Relaxed structures: H2SnMoO6

In H2SnMoO6, every Sn atom was replaced by Si, Ge or Zr. Each began in the structure of H2SnMoO6, and the atoms and the lattice relaxed within its symmetry.

H2GeMoO6 (R-3), held on the lattice of H2SnMoO6, relaxed in PBE (GPAW):
{"group": "R-3", "cell": {"a": 4.686, "c": 14.299}, "sites": [["Ge", "3a", 0, 0, 0], ["H", "6c", 0, 0, 0.2505], ["Mo", "3b", 0, 0, 0.5], ["O", "18f", 0.0021, 0.3248, 0.2488]]}
